Computed properties of HfCoIrSi2 (Cmme)

HfCoIrSi2 was modelled from HfCoNiSi2 (Cmme; itself made from HfNi2Si2 by substitution) by replacing Ni by Ir.

We optimised the atoms and lattice with plane-wave r2SCAN in VASP, keeping the symmetry. For comparison we relaxed it with PBEsol (VASP) and the machine-learned potential PET-OMat-S.

Computing times, on virtual CPUs of a shared Intel Xeon server
Method | k-points | One run
r2SCAN (VASP) | 7×7×6 | 4.6 min on 12 CPUs
PBEsol (VASP) | 7×7×6 | 2.9 min on 4 CPUs
SCAN (VASP) | 7×7×6 | 16 min on 4 CPUs
PET-OMat-S | n/a | under 1 s on 1 CPU
One run is the wall time to compute the 10-atom cell from scratch, at fixed geometry with those k-points, plus any analysis of its bands, orbitals and charges, which differs between methods.

r2SCAN tends to overstate a metal's moments. The density of states is a broadened average over interpolated bands, and can be 20% or more from the value at the Fermi level itself. The spins were started parallel, and another order may lie lower.

Formation energy (eV/atom): r2SCAN gives −0.815, PBEsol gives −0.862, PET-OMat-S gives −0.799
Spin moment per atom (μB): r2SCAN gives 0.09, PBEsol gives 0.04
Volume per atom (Å³): r2SCAN gives 14.28, PBEsol gives 14.13, PET-OMat-S gives 14.54
Bulk modulus (GPa): PET-OMat-S gives 195
Density of states at E_F (states/eV per atom): r2SCAN gives 0.34, PBEsol gives 0.45

It has no band gap in r2SCAN, and the states at the Fermi level are mainly Co d and Hf d.

At 0 K, PET-OMat-S finds no imaginary vibration in a supercell of 80 atoms.

Orthorhombic, Cmme (No. 67), with a = 5.517 Å, b = 9.569 Å, c = 5.408 Å
Si 8m (0, 0.130, 0.729)
Co 4b (1/4, 0, 1/2)
Ir 4a (1/4, 0, 0)
Hf 4g (0, 1/4, 0.245)